Relaxed structures from a DFT study of C on Zr's site in ZrO2 (P21/c)

They can include metastable forms and reference structures, such as a clean host or a free molecule. Learned potentials proposed many of the starting structures, and made any amorphous part.

A periodic cell (CO48Zr23, charge -2), relaxed in r2SCAN:
72
Lattice="6.0144 -5.2253 -5.2696 6.0144 5.2253 -5.2696 3.4302 0 10.5104" pbc="T T T"
O 8.461 0.795 -7.003
Zr 10.272 -0.234 -6.781
Zr 7.34 -2.921 -6.321
Zr 7.317 2.414 -6.338
O 9.041 -1.782 -5.973
O 10.908 1.273 -5.267
O 6.163 3.808 -5.3
O 6.294 -1.326 -5.106
O 11.423 -1.271 -5.099
O 8.19 -3.671 -4.37
O 8.073 1.812 -4.366
Zr 9.801 2.881 -4.155
Zr 4.763 -2.529 -4.112
Zr 9.875 -2.387 -4.127
Zr 4.744 2.9 -4.125
Zr 6.923 0.194 -3.735
Zr 12.059 0.229 -3.703
O 8.672 -0.884 -3.425
O 5.364 1.272 -2.755
O 10.485 1.372 -2.713
O 5.136 -3.797 -2.536
O 5.909 -1.354 -2.509
O 10.982 -1.314 -2.476
O 5.668 3.745 -2.403
O 7.815 -4.218 -2.139
O 12.871 0.953 -1.886
O 2.567 0.846 -1.814
O 7.69 0.877 -1.81
Zr 4.288 -0.257 -1.528
Zr 9.392 -0.23 -1.498
Zr 14.61 -0.228 -1.508
Zr 6.466 -2.903 -1.146
Zr 6.479 2.38 -1.122
O 3.084 -1.767 -0.795
O 8.206 -1.735 -0.797
O 8.214 3.539 -0.845
O 4.948 1.254 -0.114
O 10.068 1.262 -0.102
O 5.428 -1.298 0.114
O 10.518 -1.285 0.159
O 7.341 -3.66 0.661
O 7.283 1.704 0.802
O 12.399 1.683 0.814
Zr 8.979 -2.433 1.094
Zr 8.982 2.839 1.106
Zr 6.086 0.219 1.526
Zr 11.201 0.202 1.573
O 2.769 -0.547 1.74
C 1.689 0.481 1.695
O 7.751 -0.97 1.847
O 12.875 -0.921 1.872
O 7.765 4.284 1.87
O 9.703 -3.934 2.452
O 9.609 1.342 2.516
O 4.575 1.378 2.525
O 10.163 3.871 2.694
O 10.085 -1.404 2.78
O 4.956 -1.335 2.769
O 6.874 0.903 3.425
Zr 3.423 -0.193 3.742
Zr 8.551 -0.276 3.775
Zr 5.639 -2.844 4.186
Zr 5.68 2.402 4.179
O 7.306 -1.686 4.508
O 7.236 3.633 4.527
O 9.099 -3.848 4.984
O 4.102 1.267 5.125
O 9.221 1.19 5.157
O 4.54 -1.273 5.379
O 6.456 1.701 6.055
Zr 5.281 0.191 6.778
O 6.973 -0.947 7.103

A periodic cell (CO48Zr23, charge +1, atomic moments summing to 0.8 μB), relaxed in r2SCAN:
72
Lattice="6.0144 -5.2253 -5.2696 6.0144 5.2253 -5.2696 3.4302 0 10.5104" pbc="T T T"
O 8.551 0.873 -7.069
Zr 10.323 -0.119 -6.855
Zr 7.392 2.382 -6.402
Zr 7.373 -2.846 -6.299
O 9.123 -1.713 -6.177
O 11.455 -1.242 -5.313
O 10.886 1.311 -5.325
O 6.237 -1.215 -5.186
O 6.523 3.966 -4.854
O 8.054 -3.325 -4.443
O 8.095 1.806 -4.434
Zr 9.744 -2.404 -4.254
Zr 9.862 2.773 -4.206
Zr 6.92 0.231 -3.757
Zr 12.046 0.179 -3.824
C 7.026 4.166 -3.67
O 8.706 -0.759 -3.526
O 10.498 1.356 -2.767
O 5.355 1.456 -2.733
O 6.174 3.965 -2.687
O 5.27 -3.756 -2.624
O 11.034 -1.335 -2.594
O 5.866 -1.247 -2.56
O 12.8 0.933 -1.939
O 7.665 0.839 -1.812
O 2.543 0.89 -1.841
Zr 4.239 -0.201 -1.559
Zr 9.423 -0.203 -1.585
Zr 14.516 -0.06 -1.616
O 7.532 -4.469 -1.249
Zr 6.44 -2.731 -1.156
Zr 6.542 2.351 -1.044
O 8.281 -1.764 -0.902
O 8.304 3.387 -0.869
O 3.085 -1.721 -0.793
O 4.926 1.247 -0.1
O 10.071 1.264 -0.13
O 5.415 -1.275 0.092
O 10.612 -1.26 0.066
O 7.269 -3.468 0.751
O 7.242 1.742 0.828
O 12.395 1.736 0.762
Zr 9.033 -2.357 1.061
Zr 8.983 2.829 1.113
Zr 6.017 0.22 1.53
Zr 11.234 0.218 1.49
O 7.808 4.4 1.716
O 7.746 -0.913 1.789
O 2.237 -0.817 1.819
O 13.054 -0.831 1.789
O 9.659 -3.873 2.431
O 4.415 1.331 2.526
O 9.674 1.346 2.48
O 4.773 -1.308 2.681
O 10.117 -1.328 2.693
O 10.099 3.908 2.812
O 6.815 0.91 3.396
Zr 8.543 -0.234 3.702
Zr 3.361 -0.165 3.833
Zr 5.605 -2.801 4.146
Zr 5.636 2.417 4.079
O 7.282 -1.668 4.421
O 7.483 3.513 4.416
O 9.065 -3.854 4.978
O 4.097 1.286 5.124
O 9.222 1.327 5.107
O 4.52 -1.246 5.382
O 6.375 1.746 6.022
Zr 8.185 -2.466 6.331
Zr 8.021 2.785 6.304
Zr 5.221 0.202 6.798
O 6.936 -0.894 7.068

A periodic cell (CO48Zr23, charge +3, atomic moments summing to 0.9 μB), relaxed in r2SCAN:
72
Lattice="6.0144 -5.2253 -5.2696 6.0144 5.2253 -5.2696 3.4302 0 10.5104" pbc="T T T"
O 8.655 0.947 -7.177
Zr 10.177 -0.405 -6.739
Zr 7.395 2.335 -6.424
O 8.99 -1.789 -5.916
O 10.957 1.27 -5.494
O 6.224 -1.251 -5.165
O 11.378 -1.305 -5.091
O 6.522 3.932 -4.98
O 8.168 1.645 -4.498
Zr 9.884 2.65 -4.284
O 7.897 -3.557 -4.222
Zr 9.907 -2.395 -4.078
Zr 4.682 2.799 -4.059
O 7.388 4.401 -4.073
Zr 12.129 0.186 -3.796
Zr 6.922 0.183 -3.731
O 8.624 -0.98 -3.38
C 7.216 -3.993 -3.231
O 5.929 -3.816 -3.044
O 10.536 1.276 -2.824
O 5.361 1.246 -2.75
O 5.786 -1.367 -2.515
O 11.027 -1.363 -2.504
O 5.642 3.733 -2.384
O 7.809 -4.298 -2.097
O 7.725 0.902 -1.863
O 12.851 0.95 -1.943
O 2.516 0.894 -1.766
Zr 14.539 -0.134 -1.567
Zr 4.235 -0.219 -1.522
Zr 9.434 -0.209 -1.548
Zr 6.504 2.359 -1.109
Zr 6.507 -2.69 -1.037
O 8.185 3.593 -0.856
O 8.227 -1.705 -0.787
O 3.059 -1.711 -0.726
O 10.082 1.301 -0.172
O 4.9 1.249 -0.081
O 5.441 -1.308 0.115
O 10.56 -1.265 0.105
O 7.347 -3.606 0.665
O 12.453 1.656 0.689
O 7.276 1.7 0.787
Zr 9 -2.38 1.101
Zr 8.975 2.82 1.106
Zr 6.068 0.236 1.523
Zr 11.236 0.216 1.482
O 7.782 4.302 1.831
O 7.71 -0.965 1.858
O 12.853 -0.98 1.89
O 9.665 -3.894 2.431
O 4.47 1.311 2.542
O 9.668 1.312 2.468
O 4.654 -1.352 2.649
O 10.089 -1.348 2.738
O 10.097 3.875 2.806
O 6.837 0.935 3.394
Zr 8.538 -0.192 3.721
Zr 3.494 -0.185 3.879
Zr 10.677 -2.852 4.1
Zr 5.614 -2.845 4.113
Zr 5.723 2.436 4.193
O 7.244 -1.617 4.472
O 7.484 3.547 4.554
O 9.069 -3.815 4.918
O 4.133 1.287 5.146
O 9.248 1.312 5.121
O 4.54 -1.271 5.396
O 6.441 1.701 6.086
Zr 8.092 -2.379 6.252
Zr 5.235 0.203 6.823
O 6.876 -0.959 7.138

A periodic cell (CO96Zr47, charge +3, atomic moments summing to 0.8 μB), relaxed in r2SCAN:
144
Lattice="-4.2916 10.4506 -5.2504 -4.2916 -10.4506 -5.2504 -6.8758 0 10.5295" pbc="T T T"
C -7.41 1.282 -8.441
O -8.699 1.429 -8.276
O -8.96 -1.472 -7.657
O -6.826 0.958 -7.316
O -6.899 -4.295 -7.114
Zr -10.407 -0.322 -6.736
Zr -8.136 -2.842 -6.357
Zr -8.158 2.552 -6.217
O -6.43 -1.619 -6.137
O -6.402 3.52 -6.026
O -4.667 -9.033 -5.596
O -9.662 1.271 -5.466
O -4.554 -3.929 -5.392
O -4.542 1.276 -5.35
O -4.508 6.532 -5.372
O -9.248 -1.288 -5.08
O -7.338 -3.489 -4.462
O -7.311 1.664 -4.507
O -7.356 6.968 -4.401
Zr -5.652 -7.581 -4.266
Zr -5.63 -2.41 -4.151
Zr -10.795 -2.414 -4.104
Zr -5.625 2.851 -4.12
Zr -5.666 8.044 -4.062
Zr -8.546 -5.01 -3.747
Zr -3.406 -5.007 -3.722
Zr -8.538 0.185 -3.735
Zr -3.395 0.23 -3.721
Zr -3.396 5.438 -3.736
Zr -8.566 5.456 -3.683
O -6.831 -6.104 -3.444
O -12.007 -0.924 -3.369
O -6.81 -0.903 -3.432
O -6.864 4.308 -3.411
O -10.116 1.313 -2.766
O -10.12 -3.901 -2.726
O -4.952 -3.863 -2.743
O -4.989 1.346 -2.74
O -4.979 6.491 -2.748
O -4.534 -6.559 -2.493
O -9.646 -1.353 -2.492
O -4.462 -1.339 -2.503
O -9.665 3.865 -2.484
O -4.495 3.877 -2.521
O -7.778 -4.32 -1.851
O -2.662 0.909 -1.861
O -2.614 -4.315 -1.815
O -12.968 0.883 -1.759
O -7.784 0.873 -1.833
O -7.797 6.123 -1.802
Zr -6.092 -5.422 -1.532
Zr -11.227 -0.216 -1.512
Zr -6.052 -0.225 -1.523
Zr -6.078 5.001 -1.512
Zr -8.944 -2.819 -1.112
Zr -3.788 -2.808 -1.079
Zr -8.972 2.368 -1.11
Zr -3.861 2.406 -1.109
Zr -9.03 7.6 -1.08
O -7.269 -6.915 -0.759
O -12.403 -1.726 -0.753
O -7.243 -1.731 -0.793
O -7.273 3.479 -0.799
O -2.157 3.57 -0.82
O -1.965 -1.709 -0.735
O -7.328 8.753 -0.736
O -10.548 -3.96 -0.106
O -5.364 -3.959 -0.112
O -10.593 1.269 -0.093
O -5.399 1.269 -0.114
O -10.572 6.467 -0.097
O -5.408 6.493 -0.109
O -10.067 -6.494 0.108
O -4.919 -6.508 0.148
O -10.06 -1.285 0.118
O -4.909 -1.273 0.123
O -10.085 3.933 0.147
O -4.939 3.947 0.106
O -8.201 -8.783 0.79
O -13.349 -3.492 0.821
O -8.201 -3.543 0.803
O -8.239 1.701 0.813
O -3.029 1.706 0.768
O -8.234 6.943 0.819
Zr -11.578 -2.555 0.999
Zr -6.527 -7.65 1.118
Zr -6.492 -2.403 1.116
O -13.608 1.701 1.092
Zr -6.5 2.811 1.101
O -14.101 -0.806 1.187
Zr -11.592 2.865 1.159
Zr -9.37 -5.049 1.535
Zr -9.422 0.211 1.513
Zr -4.261 0.23 1.522
Zr -9.393 5.439 1.523
O -7.74 -0.931 1.841
O -2.576 -0.894 1.849
O -7.682 4.322 1.821
O -7.724 -6.203 1.904
O -12.868 4.294 1.89
O -10.937 -3.924 2.505
O -5.861 -3.905 2.532
O -11.042 1.322 2.527
O -5.842 1.319 2.51
O -10.977 6.542 2.52
O -10.518 -6.605 2.739
O -10.811 -1.349 2.658
O -5.337 3.862 2.725
O -5.376 -1.349 2.76
O -10.499 3.874 2.751
O -10.536 9.1 2.827
O -8.721 0.825 3.448
O -3.423 0.961 3.371
O -8.621 6.092 3.438
O -8.655 -4.385 3.466
Zr -12.086 -5.425 3.716
Zr -6.949 -0.234 3.74
Zr -6.894 4.971 3.703
Zr -6.952 -5.498 3.779
Zr -12.068 5.029 3.756
Zr -11.989 -0.194 3.874
Zr -9.923 -8.067 4.111
Zr -4.676 2.376 4.137
Zr -9.809 7.565 4.119
Zr -9.838 -2.873 4.16
Zr -9.821 2.401 4.166
O -8.105 3.472 4.422
O -8.158 -1.745 4.457
O -8.169 -7.012 4.577
O -6.248 1.257 5.108
O -10.938 -6.456 5.368
O -10.921 -1.265 5.372
O -5.83 -1.294 5.405
O -10.945 3.959 5.382
O -10.683 9.172 5.539
O -9.092 -3.525 6.055
O -9.084 1.735 6.06
Zr -7.352 2.826 6.335
Zr -7.385 -2.4 6.391
Zr -5.122 0.19 6.782
O -8.565 -0.883 7.087
O -8.543 4.342 7.066
O -6.676 1.322 7.688
Zr -7.821 -0.127 8.972

A periodic cell (CO48Zr23, charge +4), relaxed in HSE06:
72
Lattice="6.0144 -5.2253 -5.2696 6.0144 5.2253 -5.2696 3.4302 0 10.5104" pbc="T T T"
O 8.652 0.964 -7.138
Zr 10.124 -0.349 -6.753
Zr 7.388 2.374 -6.352
O 8.995 -1.757 -5.933
O 10.96 1.284 -5.521
O 6.223 -1.251 -5.162
O 11.392 -1.303 -5.222
O 6.285 3.896 -4.884
O 8.169 1.659 -4.473
O 7.938 -3.624 -4.25
Zr 9.927 2.618 -4.279
Zr 9.926 -2.393 -4.127
Zr 12.165 0.172 -3.821
Zr 6.926 0.182 -3.717
O 6.878 4.267 -3.659
O 8.626 -0.996 -3.394
C 7.269 -3.916 -3.218
O 6.004 -3.698 -3.044
O 10.563 1.25 -2.832
O 5.378 1.35 -2.713
O 11.03 -1.384 -2.575
O 5.959 3.88 -2.63
O 5.772 -1.287 -2.496
O 7.845 -4.243 -2.108
O 12.853 0.938 -1.963
O 7.755 0.881 -1.869
O 2.538 0.949 -1.811
Zr 9.468 -0.229 -1.574
Zr 4.206 -0.208 -1.503
Zr 14.516 -0.137 -1.538
Zr 6.587 2.308 -1.085
Zr 6.526 -2.645 -1.031
O 8.199 3.584 -0.861
O 8.246 -1.687 -0.779
O 2.987 -1.607 -0.585
O 10.114 1.279 -0.173
O 4.94 1.246 -0.076
O 5.435 -1.316 0.118
O 10.583 -1.275 0.091
O 7.334 -3.588 0.659
O 12.477 1.628 0.689
O 7.315 1.67 0.747
Zr 9.004 -2.389 1.091
Zr 8.997 2.81 1.126
Zr 6.081 0.218 1.526
Zr 11.241 0.212 1.478
O 7.798 4.293 1.821
O 7.72 -0.98 1.864
O 12.915 -1.002 1.935
O 9.666 -3.902 2.435
O 4.492 1.305 2.524
O 9.711 1.316 2.472
O 4.659 -1.366 2.657
O 10.097 -1.351 2.725
O 10.078 3.879 2.862
O 6.861 0.939 3.349
Zr 8.541 -0.206 3.7
Zr 3.499 -0.198 3.88
Zr 5.634 -2.866 4.122
Zr 10.665 -2.851 4.092
Zr 5.681 2.398 4.139
O 7.236 -1.603 4.495
O 7.411 3.52 4.514
O 9.064 -3.793 4.904
O 4.106 1.274 5.133
O 9.249 1.283 5.119
O 4.525 -1.286 5.415
O 6.415 1.613 5.997
Zr 8.087 -2.35 6.242
Zr 8.026 2.709 6.359
Zr 5.21 0.18 6.838
O 6.841 -0.993 7.201

A periodic cell (CO48Zr23, charge +3, net moment 1 μB), relaxed in HSE06:
72
Lattice="6.0144 -5.2253 -5.2696 6.0144 5.2253 -5.2696 3.4302 0 10.5104" pbc="T T T"
O 8.522 0.796 -7.103
Zr 10.352 -0.22 -6.92
Zr 7.415 -2.727 -6.423
Zr 7.434 2.253 -6.44
O 9.062 -1.768 -6.027
O 10.873 1.312 -5.328
O 11.416 -1.232 -5.199
O 6.235 -1.392 -5.132
O 6.124 5.148 -4.972
O 8.033 1.843 -4.42
O 8.125 -3.628 -4.306
Zr 9.97 -2.322 -4.163
Zr 9.82 2.768 -4.21
Zr 12.028 0.256 -3.809
Zr 6.917 0.179 -3.738
O 8.667 -0.902 -3.473
O 5.313 1.229 -2.758
O 10.488 1.336 -2.775
O 5.195 -3.77 -2.592
O 5.812 -1.294 -2.517
O 11.022 -1.331 -2.539
O 5.687 3.702 -2.527
O 7.813 -4.233 -2.185
O 12.837 0.947 -1.969
O 7.682 0.873 -1.884
Zr 14.43 -0.272 -1.76
O 2.496 0.901 -1.791
Zr 9.381 -0.239 -1.566
Zr 4.214 -0.202 -1.491
Zr 6.486 2.362 -1.168
Zr 6.39 -2.767 -1.135
O 8.213 3.513 -0.884
O 3.033 -1.753 -0.785
O 8.176 -1.729 -0.836
O 10.07 1.242 -0.162
O 4.912 1.286 -0.11
O 5.377 -1.286 0.109
O 10.521 -1.32 0.08
O 7.312 -3.654 0.575
O 7.26 1.672 0.755
O 12.405 1.654 0.761
Zr 8.926 -2.429 1.032
Zr 8.959 2.734 1.071
Zr 6.069 0.218 1.522
Zr 11.185 0.164 1.472
O 2.635 -0.456 1.713
O 12.865 -0.961 1.829
O 7.729 4.261 1.754
O 7.722 -0.99 1.855
C 2.124 0.699 1.869
O 9.611 -3.912 2.487
O 9.637 1.272 2.454
O 4.536 1.38 2.522
O 4.842 -1.354 2.747
O 10.096 -1.382 2.726
O 10.067 3.818 2.821
O 6.831 0.872 3.423
Zr 8.509 -0.271 3.727
Zr 3.481 -0.273 3.852
Zr 5.63 -2.859 4.162
Zr 5.659 2.385 4.153
O 7.322 -1.739 4.51
O 7.493 3.448 4.521
O 9.107 -4.14 5.116
O 4.094 1.231 5.132
O 9.25 1.265 5.124
O 4.517 -1.311 5.423
O 6.347 1.687 6.094
Zr 8.004 2.72 6.446
Zr 8.038 -2.374 6.469
Zr 5.156 0.186 6.845
O 6.852 -0.93 7.156

A periodic cell (CO48Zr23, charge +2), relaxed in HSE06:
72
Lattice="6.0144 -5.2253 -5.2696 6.0144 5.2253 -5.2696 3.4302 0 10.5104" pbc="T T T"
O 8.491 0.799 -7.086
Zr 10.314 -0.239 -6.883
Zr 7.355 -2.812 -6.415
Zr 7.421 2.283 -6.441
O 9.03 -1.797 -6.003
O 10.874 1.294 -5.312
O 11.404 -1.247 -5.178
O 6.223 -1.353 -5.138
O 6.059 5.062 -5.08
O 8.027 1.866 -4.409
O 8.127 -3.657 -4.319
Zr 9.942 -2.327 -4.167
Zr 9.827 2.76 -4.212
Zr 12.053 0.232 -3.781
Zr 6.899 0.192 -3.75
O 8.657 -0.892 -3.475
O 5.314 1.249 -2.78
O 10.488 1.332 -2.766
O 5.167 -3.778 -2.562
O 5.823 -1.308 -2.526
O 11.006 -1.334 -2.532
O 5.662 3.709 -2.489
O 7.786 -4.265 -2.199
O 12.838 0.947 -1.952
O 7.67 0.868 -1.873
O 2.511 0.888 -1.818
Zr 14.49 -0.202 -1.67
Zr 9.373 -0.237 -1.564
Zr 4.223 -0.212 -1.524
Zr 6.476 2.362 -1.164
Zr 6.381 -2.786 -1.135
O 8.178 -1.751 -0.852
O 8.204 3.527 -0.875
O 3.057 -1.767 -0.799
O 10.051 1.239 -0.155
O 4.911 1.271 -0.124
O 5.385 -1.296 0.101
O 10.509 -1.319 0.085
O 7.315 -3.663 0.572
O 7.248 1.686 0.764
O 12.379 1.651 0.775
Zr 8.928 -2.43 1.03
Zr 8.941 2.774 1.095
Zr 6.064 0.218 1.512
Zr 11.159 0.164 1.482
O 2.631 -0.493 1.712
O 7.72 -0.982 1.833
O 7.734 4.269 1.783
O 12.831 -0.965 1.854
C 2.103 0.661 1.851
O 9.635 -3.911 2.454
O 9.619 1.276 2.455
O 4.519 1.367 2.511
O 4.838 -1.361 2.74
O 10.072 -1.398 2.735
O 10.079 3.818 2.796
O 6.816 0.853 3.419
Zr 8.509 -0.276 3.734
Zr 3.486 -0.27 3.845
Zr 5.673 2.387 4.148
Zr 5.619 -2.869 4.17
O 7.314 -1.751 4.491
O 7.459 3.448 4.489
O 9.153 -4.005 5.089
O 4.104 1.229 5.121
O 9.25 1.29 5.11
O 4.517 -1.311 5.411
O 6.377 1.704 6.08
Zr 8.073 -2.446 6.438
Zr 8.024 2.805 6.419
Zr 5.197 0.183 6.82
O 6.875 -0.947 7.129

A periodic cell (CO48Zr23, charge +1, net moment 1 μB), relaxed in HSE06:
72
Lattice="6.0144 -5.2253 -5.2696 6.0144 5.2253 -5.2696 3.4302 0 10.5104" pbc="T T T"
O 8.462 0.837 -7.067
Zr 10.253 -0.223 -6.844
Zr 7.315 2.363 -6.393
O 9.023 -1.784 -5.971
O 10.869 1.3 -5.302
O 6.03 3.85 -5.271
O 6.253 -1.31 -5.14
O 11.404 -1.236 -5.144
O 8.037 1.835 -4.396
O 8.115 -3.663 -4.31
Zr 9.93 -2.314 -4.169
Zr 9.819 2.752 -4.222
Zr 4.646 2.817 -4.049
Zr 6.902 0.187 -3.751
Zr 12.083 0.234 -3.749
O 8.666 -0.885 -3.451
O 5.337 1.261 -2.758
O 10.502 1.335 -2.748
O 5.175 -3.788 -2.56
O 5.848 -1.32 -2.538
O 11.01 -1.327 -2.516
O 5.645 3.735 -2.432
O 7.798 -4.239 -2.18
O 12.867 0.962 -1.932
O 2.518 0.891 -1.828
O 7.68 0.882 -1.845
Zr 14.584 -0.122 -1.598
Zr 4.215 -0.231 -1.547
Zr 9.378 -0.22 -1.544
Zr 6.378 -2.784 -1.136
Zr 6.476 2.37 -1.141
O 8.182 -1.743 -0.853
O 8.198 3.557 -0.859
O 3.021 -1.746 -0.78
O 4.914 1.269 -0.122
O 10.055 1.265 -0.133
O 5.374 -1.297 0.082
O 10.509 -1.293 0.101
O 7.308 -3.641 0.582
O 12.406 1.648 0.755
O 7.241 1.726 0.783
Zr 8.93 -2.406 1.028
Zr 8.945 2.826 1.104
Zr 6.06 0.235 1.501
Zr 11.167 0.205 1.521
O 2.576 -0.5 1.727
O 7.705 -0.965 1.814
O 7.77 4.327 1.814
O 12.827 -0.95 1.866
C 2.094 0.673 1.871
O 9.667 -3.895 2.408
O 9.597 1.333 2.48
O 4.505 1.367 2.505
O 4.826 -1.355 2.714
O 10.041 -1.371 2.732
O 10.114 3.875 2.72
O 6.813 0.892 3.394
Zr 8.502 -0.259 3.748
Zr 3.493 -0.261 3.835
Zr 10.716 -2.822 4.091
Zr 5.662 2.391 4.149
Zr 5.628 -2.863 4.173
O 7.272 -1.684 4.487
O 7.427 3.533 4.472
O 9.143 -3.825 4.958
O 4.1 1.246 5.1
O 9.218 1.206 5.129
O 4.528 -1.293 5.382
O 6.396 1.707 6.032
Zr 8.155 -2.504 6.364
Zr 5.249 0.187 6.793
O 6.916 -0.949 7.11

A periodic cell (CO48Zr23), relaxed in HSE06:
72
Lattice="6.0144 -5.2253 -5.2696 6.0144 5.2253 -5.2696 3.4302 0 10.5104" pbc="T T T"
O 8.452 0.831 -7.059
Zr 10.232 -0.227 -6.845
Zr 7.297 2.429 -6.359
O 9.01 -1.791 -5.969
O 10.88 1.294 -5.295
O 6.145 3.826 -5.298
O 6.251 -1.313 -5.137
O 11.4 -1.245 -5.135
O 8.065 1.818 -4.387
O 8.102 -3.683 -4.318
Zr 9.918 -2.312 -4.169
Zr 9.832 2.747 -4.226
Zr 6.895 0.198 -3.754
Zr 12.099 0.222 -3.722
O 8.643 -0.899 -3.443
O 5.351 1.286 -2.776
O 10.508 1.329 -2.746
O 5.171 -3.78 -2.556
O 5.851 -1.317 -2.536
O 10.972 -1.324 -2.52
O 5.645 3.757 -2.435
O 7.793 -4.255 -2.185
O 12.884 0.963 -1.928
O 2.516 0.884 -1.821
O 7.679 0.887 -1.843
Zr 4.225 -0.22 -1.561
Zr 9.367 -0.227 -1.537
Zr 14.601 -0.228 -1.522
Zr 6.461 2.384 -1.159
Zr 6.373 -2.792 -1.132
O 8.171 -1.753 -0.85
O 8.197 3.567 -0.86
O 3.064 -1.756 -0.789
O 4.913 1.273 -0.133
O 10.06 1.265 -0.137
O 5.393 -1.291 0.083
O 10.468 -1.288 0.122
O 7.311 -3.66 0.582
O 7.247 1.719 0.765
O 12.401 1.662 0.761
Zr 8.926 -2.419 1.047
Zr 8.958 2.824 1.094
Zr 6.064 0.246 1.499
Zr 11.175 0.211 1.54
O 2.599 -0.51 1.73
O 7.7 -0.967 1.817
O 12.842 -0.926 1.856
C 2.093 0.655 1.866
O 7.762 4.282 1.853
O 9.67 -3.899 2.423
O 9.586 1.342 2.482
O 4.493 1.358 2.491
O 4.84 -1.362 2.712
O 10.035 -1.375 2.743
O 10.127 3.876 2.689
O 6.813 0.904 3.383
Zr 8.503 -0.248 3.745
Zr 3.507 -0.261 3.833
Zr 10.695 -2.844 4.095
Zr 5.646 -2.877 4.166
Zr 5.659 2.415 4.17
O 7.274 -1.675 4.485
O 7.227 3.622 4.5
O 9.121 -3.833 4.971
O 4.082 1.245 5.113
O 9.214 1.204 5.126
O 4.536 -1.286 5.372
O 6.42 1.703 6.024
Zr 8.154 -2.502 6.365
Zr 8.146 2.894 6.353
Zr 5.258 0.212 6.785
O 6.925 -0.938 7.104

A periodic cell (CO48Zr23, charge -1, net moment 1 μB), relaxed in HSE06:
72
Lattice="6.0144 -5.2253 -5.2696 6.0144 5.2253 -5.2696 3.4302 0 10.5104" pbc="T T T"
O 8.453 0.824 -7.046
Zr 10.243 -0.226 -6.82
Zr 7.296 -2.884 -6.362
Zr 7.299 2.425 -6.36
O 9.019 -1.78 -5.976
O 10.892 1.293 -5.298
O 6.147 3.824 -5.305
O 6.259 -1.313 -5.123
O 11.399 -1.252 -5.125
O 8.164 -3.654 -4.368
O 8.07 1.821 -4.393
Zr 9.885 -2.345 -4.152
Zr 9.812 2.831 -4.208
Zr 4.731 -2.506 -4.135
Zr 6.902 0.205 -3.752
Zr 12.068 0.233 -3.725
O 8.647 -0.883 -3.437
O 5.353 1.288 -2.776
O 10.492 1.364 -2.746
O 5.157 -3.787 -2.563
O 5.867 -1.328 -2.528
O 10.964 -1.311 -2.5
O 5.648 3.757 -2.427
O 7.811 -4.234 -2.18
O 12.868 0.97 -1.925
O 2.539 0.872 -1.829
O 7.68 0.893 -1.841
Zr 4.253 -0.233 -1.553
Zr 9.37 -0.221 -1.526
Zr 14.592 -0.22 -1.526
Zr 6.408 -2.843 -1.153
Zr 6.464 2.39 -1.146
O 8.198 3.563 -0.862
O 3.06 -1.751 -0.798
O 8.179 -1.739 -0.83
O 4.93 1.269 -0.133
O 10.061 1.27 -0.133
O 5.401 -1.284 0.094
O 10.481 -1.282 0.135
O 7.324 -3.66 0.596
O 7.265 1.718 0.767
O 12.393 1.677 0.774
Zr 8.946 -2.419 1.063
Zr 8.963 2.844 1.088
Zr 6.075 0.241 1.503
Zr 11.184 0.21 1.548
O 2.712 -0.52 1.738
O 7.719 -0.966 1.827
C 1.871 0.56 1.774
O 12.852 -0.921 1.86
O 7.75 4.287 1.854
O 9.682 -3.912 2.431
O 9.598 1.347 2.483
O 4.545 1.379 2.5
O 4.886 -1.337 2.737
O 10.129 3.88 2.689
O 10.053 -1.386 2.759
O 6.847 0.911 3.389
Zr 8.524 -0.261 3.75
Zr 3.466 -0.209 3.777
Zr 5.634 -2.851 4.169
Zr 5.668 2.411 4.167
O 7.282 -1.674 4.493
O 7.227 3.631 4.505
O 9.105 -3.841 4.978
O 9.218 1.204 5.127
O 4.089 1.267 5.107
O 4.526 -1.272 5.37
O 6.431 1.705 6.027
Zr 8.153 2.902 6.356
Zr 5.26 0.209 6.772
O 6.935 -0.937 7.104

A periodic cell (CO48Zr23, charge -2), relaxed in HSE06:
72
Lattice="6.0144 -5.2253 -5.2696 6.0144 5.2253 -5.2696 3.4302 0 10.5104" pbc="T T T"
O 8.451 0.801 -7.035
Zr 10.27 -0.215 -6.833
Zr 7.299 -2.873 -6.382
Zr 7.31 2.419 -6.36
O 9.026 -1.775 -5.984
O 10.9 1.275 -5.289
O 6.117 3.777 -5.344
O 6.272 -1.324 -5.121
O 11.413 -1.248 -5.118
O 8.25 -3.743 -4.442
O 8.076 1.818 -4.384
Zr 9.908 -2.347 -4.17
Zr 9.847 2.825 -4.2
Zr 4.736 -2.512 -4.126
Zr 6.913 0.19 -3.745
Zr 12.071 0.252 -3.694
O 8.639 -0.93 -3.424
O 5.363 1.266 -2.779
O 10.474 1.361 -2.733
O 5.12 -3.78 -2.56
O 5.876 -1.346 -2.524
O 10.966 -1.305 -2.5
O 5.63 3.72 -2.423
O 2.543 0.869 -1.834
O 7.676 0.864 -1.833
O 12.808 0.903 -1.825
O 7.73 -4.289 -1.604
Zr 4.266 -0.243 -1.557
Zr 9.381 -0.225 -1.514
Zr 14.583 -0.218 -1.522
Zr 6.459 -2.877 -1.117
Zr 6.483 2.381 -1.139
O 8.231 3.477 -0.891
O 3.073 -1.77 -0.817
O 8.2 -1.708 -0.784
O 4.942 1.274 -0.134
O 10.052 1.28 -0.122
O 5.387 -1.254 0.103
O 10.509 -1.254 0.139
O 12.368 1.725 0.804
O 7.239 1.752 0.807
O 7.2 -3.435 0.878
Zr 8.943 -2.388 1.096
Zr 8.965 2.849 1.075
C 1.781 0.309 1.256
Zr 6.049 0.234 1.528
Zr 11.194 0.231 1.549
O 2.818 -0.483 1.623
O 7.763 -0.862 1.826
O 12.872 -0.895 1.831
O 7.782 4.353 1.817
O 9.682 -3.902 2.448
O 4.533 1.408 2.529
O 9.604 1.365 2.496
O 4.896 -1.344 2.719
O 10.138 3.886 2.681
O 10.057 -1.379 2.76
O 6.823 0.903 3.429
Zr 8.513 -0.244 3.755
Zr 3.344 -0.126 3.756
Zr 5.608 -2.817 4.163
Zr 5.647 2.416 4.184
O 7.293 -1.688 4.464
O 7.229 3.602 4.485
O 9.098 -3.827 4.959
O 9.224 1.187 5.139
O 4.084 1.288 5.149
O 4.509 -1.246 5.362
O 6.427 1.714 6.047
Zr 8.147 2.883 6.357
Zr 5.249 0.205 6.772
O 6.95 -0.923 7.084
